Relaxed structures: Pd

One point defect at a time was put into pure Pd: Pd vacancy; B interstitial. The perfect cell has 27 atoms. Its lattice was held, and the atoms relaxed.

A neutral B interstitial in Pd (Fm-3m), 27-atom cell, relaxed in PBE (VASP):
{"group": "Fm-3m", "cell": {"a": 11.822}, "sites": [["B", "4b", 0, 0, 0.5], ["Pd", "4a", 0, 0, 0], ["Pd", "24e", 0, 0, 0.327], ["Pd", "32f", 0.1674, 0.1674, 0.3326], ["Pd", "48h", 0, 0.1669, 0.1669]]}
